Crystal record: BaPO3 (Fm-3m)

This crystal was built from BaBiO3 (R-3) by replacing Bi by P.

We optimised the atoms and lattice with plane-wave HSE06 in our DFT code, keeping the symmetry. We then ran SCAN (VASP) on the result. For comparison we relaxed it with r2SCAN (our DFT code) and the machine-learned potential SevenNet-l3i5.

Computing times, on virtual CPUs of a shared AMD EPYC server
Method | k-points | One run
HSE06 (our DFT code) | 6×6×6 | 44 s on 2 CPUs
r2SCAN (our DFT code) | 6×6×6 | 31 s on 1 CPU
SCAN (VASP) | 6×6×6 | not given
HSE12s (VASP) | 3×3×3 | not given
G0W0@r2SCAN (VASP) | 4×4×4 | not given
QSGW (VASP) | 2×2×2 | not given
SevenNet-l3i5 | n/a | under 1 s on 1 CPU
One run is the wall time to compute the 10-atom cell from scratch, at fixed geometry with those k-points, plus any analysis of its bands, orbitals and charges, which differs between methods.

A machine-learned potential finds that this structure, once disturbed, distorts and gains at least 634 meV per atom. The formation energy's elemental references include orthorhombic P.

Cubic, Fm-3m (No. 225), with a = 7.778 Å
O 24e (0, 0, 0.227)
Ba 8c (1/4, 1/4, 1/4)
P 4a (0, 0, 0), 4b (0, 0, 1/2)

P has 6 O at 1.77 to 2.12 Å.

At 0 K, HSE06 finds it unstable, with imaginary vibration at the zone centre (down to 501i cm⁻¹).

Band gap (eV): HSE06 gives 2.02, r2SCAN gives 1.29, SCAN gives 1.29
Formation energy (eV/atom): HSE06 gives −1.892, r2SCAN gives −2.055, SevenNet-l3i5 gives −1.850
Volume per atom (Å³): HSE06 gives 11.76, r2SCAN gives 11.99, SevenNet-l3i5 gives 12.31
Harmonic-mean electron mass (m_e): r2SCAN gives 0.319, SCAN gives 0.322
Harmonic-mean hole mass (m_e): r2SCAN gives 0.80, SCAN gives 0.78
Highest TO phonon at Γ (cm⁻¹): HSE06 gives 655, r2SCAN gives 613, SevenNet-l3i5 gives 722

In HSE06 the gap is indirect. QSGW tends to overestimate gaps. The self-consistent QSGW in the program VASP gives a band gap of 2.48 eV.